Relaxed structures: Ga4TeSe3

One point defect at a time was put into Ga4TeSe3: Ga vacancy (site 1 of 4); Se-on-Ga antisite (site 1 of 4); Ga interstitial. The perfect cell has 32 atoms. Its lattice was held, and the atoms relaxed.

Ga4TeSe3 (P21/m), relaxed in r2SCAN+D3(BJ):
{"group": "P2_1/m", "cell": {"a": 6.632, "b": 3.839, "c": 16.448, "beta": 90.78}, "sites": [["Ga", "2e", 0.0664, 0.25, 0.6841], ["Ga", "2e", 0.0761, 0.25, 0.8318], ["Ga", "2e", 0.4197, 0.25, 0.3159], ["Ga", "2e", 0.421, 0.25, 0.1684], ["Se", "2e", 0.0863, 0.25, 0.0995], ["Se", "2e", 0.0954, 0.25, 0.3847], ["Se", "2e", 0.4131, 0.25, 0.8989], ["Te", "2e", 0.4038, 0.25, 0.602]]}

Ga4TeSe3 (P21/m), relaxed in rVV10:
{"group": "P2_1/m", "cell": {"a": 6.79, "b": 3.93, "c": 16.409, "beta": 90.88}, "sites": [["Ga", "2e", 0.0665, 0.25, 0.6821], ["Ga", "2e", 0.0766, 0.25, 0.8333], ["Ga", "2e", 0.4195, 0.25, 0.3179], ["Ga", "2e", 0.4201, 0.25, 0.167], ["Se", "2e", 0.0853, 0.25, 0.0962], ["Se", "2e", 0.0956, 0.25, 0.3886], ["Se", "2e", 0.4141, 0.25, 0.902], ["Te", "2e", 0.4033, 0.25, 0.5986]]}

A neutral Ga vacancy (site 1 of 4) in Ga4TeSe3 (P21/m), 32-atom cell, relaxed in r2SCAN+D3(BJ):
31
Lattice="-6.6323 3.839 0.0452 6.6323 3.839 -0.0452 0.1107 -3.839 -16.4477" pbc="T T T"
Se 1.005 -0.956 -14.84
Se 4.205 0.96 -14.831
Se 1.005 2.875 -14.84
Ga -0.082 -2.879 -13.955
Se -1.88 0.96 -13.841
Ga -3.548 -0.967 -13.661
Ga 3.084 -0.952 -13.706
Ga 6.115 0.96 -11.566
Ga -0.958 0.96 -11.528
Ga 2.669 -0.852 -11.316
Ga 2.669 2.771 -11.316
Se 0.382 -0.818 -10.47
Se 0.382 2.738 -10.47
Te 3.975 0.96 -9.956
Te -3.022 0.96 -9.875
Te -3.933 2.884 -6.476
Te 2.699 2.874 -6.521
Se -0.606 0.96 -6.275
Se -0.605 4.799 -6.271
Ga -2.768 0.96 -5.14
Ga -6.174 2.881 -5.097
Ga 0.459 2.878 -5.142
Ga -2.765 4.799 -5.132
Ga 3.86 4.799 -2.752
Ga 0.521 2.883 -2.703
Ga -2.772 4.799 -2.701
Ga 0.521 6.715 -2.703
Se -0.564 0.96 -1.583
Se -3.876 2.877 -1.589
Se 2.756 2.882 -1.635
Se -0.568 4.799 -1.566

A neutral Ga vacancy (site 1 of 4) in Ga4TeSe3 (P21/m), 32-atom cell, relaxed in rVV10:
31
Lattice="-6.7895 3.9296 0.051 6.7895 3.9296 -0.051 0.1281 -3.9296 -16.4083" pbc="T T T"
Se 4.296 0.982 -14.854
Se 1.013 -0.965 -14.844
Se 1.013 2.93 -14.844
Ga -0.089 -2.947 -13.959
Se -1.902 0.982 -13.849
Ga 3.158 -0.983 -13.699
Ga -3.632 -0.982 -13.648
Ga -0.961 0.982 -11.463
Ga 6.267 0.982 -11.522
Ga 2.733 -0.871 -11.256
Ga 2.733 2.836 -11.256
Se 0.399 -0.841 -10.368
Se 0.399 2.806 -10.368
Te 4.078 0.982 -9.874
Te -3.079 0.982 -9.789
Te 2.77 2.939 -6.571
Te -4.019 2.956 -6.52
Se -0.611 0.982 -6.334
Se -0.612 4.912 -6.326
Ga 0.479 -0.981 -5.169
Ga -2.821 0.982 -5.169
Ga 0.479 2.946 -5.169
Ga -2.819 4.912 -5.151
Ga 0.544 2.952 -2.678
Ga -2.822 4.912 -2.666
Ga 3.966 4.912 -2.737
Ga 0.544 6.872 -2.678
Se 2.834 2.952 -1.585
Se -0.565 0.982 -1.532
Se -3.955 2.942 -1.534
Se -0.567 4.912 -1.504

A neutral Se-on-Ga antisite (site 1 of 4) in Ga4TeSe3 (P21/m), 32-atom cell, spin-polarized, relaxed in r2SCAN+D3(BJ):
32
Lattice="-6.6323 3.839 0.0452 6.6323 3.839 -0.0452 0.1107 -3.839 -16.4477" pbc="T T T"
Se 0.94 -1.66 -15.226
Se -2.618 0.91 -14.804
Se 3.909 0.941 -14.771
Se 0.586 2.839 -14.539
Ga 2.799 -1.08 -13.778
Ga -0.487 -2.766 -13.661
Ga -3.705 -0.906 -13.64
Se 0.038 0.861 -13.292
Ga 2.78 -0.887 -11.342
Ga 6.204 1.182 -11.28
Ga 2.89 2.996 -11.269
Ga -0.313 1.238 -10.958
Se 0.682 -0.806 -10.039
Se 0.755 3.184 -10.044
Te 3.953 1.018 -9.947
Te -2.643 1.098 -9.844
Te 2.682 2.86 -6.571
Te -3.961 2.878 -6.54
Se -0.635 0.942 -6.335
Se -0.635 4.776 -6.344
Ga 0.429 -0.984 -5.217
Ga -2.802 0.958 -5.205
Ga 0.432 2.862 -5.211
Ga -2.786 4.779 -5.181
Ga 0.476 2.852 -2.779
Ga -2.809 4.77 -2.753
Ga 3.797 4.788 -2.832
Ga 0.474 6.681 -2.788
Se -0.631 0.922 -1.679
Se 2.716 2.865 -1.716
Se -3.936 2.859 -1.643
Se -0.598 4.767 -1.63

A neutral Se-on-Ga antisite (site 1 of 4) in Ga4TeSe3 (P21/m), 32-atom cell, spin-polarized, relaxed in rVV10:
32
Lattice="-6.7895 3.9296 0.051 6.7895 3.9296 -0.051 0.1281 -3.9296 -16.4083" pbc="T T T"
Se 0.952 -1.664 -15.219
Se -2.673 0.949 -14.829
Se 4.014 0.979 -14.807
Se 0.62 2.946 -14.571
Ga 2.894 -1.087 -13.778
Ga -0.506 -2.82 -13.633
Ga -3.776 -0.907 -13.642
Se 0.063 0.887 -13.333
Ga 2.869 -0.901 -11.293
Ga 6.361 1.199 -11.212
Ga 2.974 3.063 -11.225
Ga -0.307 1.258 -10.939
Se 0.716 -0.823 -9.967
Se 0.788 3.241 -9.967
Te 4.059 1.046 -9.861
Te -2.681 1.122 -9.777
Te -4.059 2.941 -6.57
Te 2.746 2.919 -6.606
Se -0.65 0.955 -6.372
Se -0.652 4.881 -6.381
Ga 0.44 -1.016 -5.224
Ga -2.869 0.975 -5.217
Ga 0.443 2.921 -5.225
Ga -2.852 4.885 -5.186
Ga 3.888 4.894 -2.803
Ga 0.487 2.912 -2.743
Ga -2.871 4.873 -2.707
Ga 0.486 6.827 -2.744
Se 2.783 2.927 -1.659
Se -0.648 0.935 -1.618
Se -4.026 2.917 -1.573
Se -0.607 4.869 -1.555

A neutral Ga interstitial in Ga4TeSe3 (P21/m), 32-atom cell, relaxed in r2SCAN+D3(BJ):
33
Lattice="-6.6323 3.839 0.0452 6.6323 3.839 -0.0452 0.1107 -3.839 -16.4477" pbc="T T T"
Se 0.608 -0.96 -14.902
Se -2.677 0.941 -14.857
Se 3.956 0.979 -14.902
Se 0.64 2.879 -14.899
Ga 2.839 -0.96 -13.862
Ga -0.451 -2.892 -13.764
Ga -0.451 0.972 -13.764
Ga -3.795 -0.96 -13.725
Ga 2.808 -0.96 -11.448
Ga 6.229 0.921 -11.377
Ga -0.404 0.999 -11.332
Ga 2.796 2.879 -11.341
Se 0.663 -0.96 -10.234
Se 0.659 2.879 -10.148
Te 3.955 0.926 -10.019
Te -2.677 0.994 -9.974
Ga -1.291 -0.96 -8.149
Te -3.887 2.879 -6.505
Te 2.732 2.879 -6.522
Se -0.549 0.97 -6.201
Se -0.549 4.788 -6.201
Ga -2.76 0.973 -5.098
Ga -6.076 2.879 -5.051
Ga 0.534 2.879 -5.051
Ga -2.76 4.785 -5.098
Ga -2.756 4.797 -2.663
Ga 3.876 4.801 -2.708
Ga 0.578 6.718 -2.675
Ga 0.583 2.879 -2.629
Se -0.53 0.948 -1.563
Se 2.802 2.879 -1.568
Se -0.53 4.811 -1.563
Se -3.849 2.879 -1.538

A neutral Ga interstitial in Ga4TeSe3 (P21/m), 32-atom cell, relaxed in rVV10:
33
Lattice="-6.7895 3.9296 0.051 6.7895 3.9296 -0.051 0.1281 -3.9296 -16.4083" pbc="T T T"
Se 0.626 -0.982 -14.916
Se -2.728 0.959 -14.887
Se 4.061 1.006 -14.938
Se 0.655 2.947 -14.934
Ga 2.927 -0.982 -13.902
Ga -0.456 -2.969 -13.764
Ga -0.456 1.004 -13.764
Ga -3.883 -0.982 -13.721
Ga 2.91 -0.982 -11.441
Ga -0.416 1.04 -11.285
Ga 2.865 2.947 -11.287
Ga -0.416 4.854 -11.285
Se 0.705 -0.982 -10.215
Se 0.679 2.947 -10.051
Te 4.045 0.933 -9.956
Te -2.745 1.032 -9.905
Ga -1.247 -0.982 -8.138
Te 2.788 2.947 -6.552
Te -3.979 2.947 -6.548
Se -0.545 1.01 -6.208
Se -0.545 4.885 -6.208
Ga -2.821 1 -5.111
Ga -2.821 4.895 -5.111
Ga -6.203 2.947 -5.037
Ga 0.568 2.947 -5.031
Ga 3.966 4.918 -2.679
Ga 0.589 2.947 -2.56
Ga -2.823 4.906 -2.628
Ga 0.59 6.877 -2.616
Se -0.551 0.971 -1.49
Se -3.933 2.947 -1.461
Se 2.874 2.947 -1.507
Se -0.551 4.923 -1.49
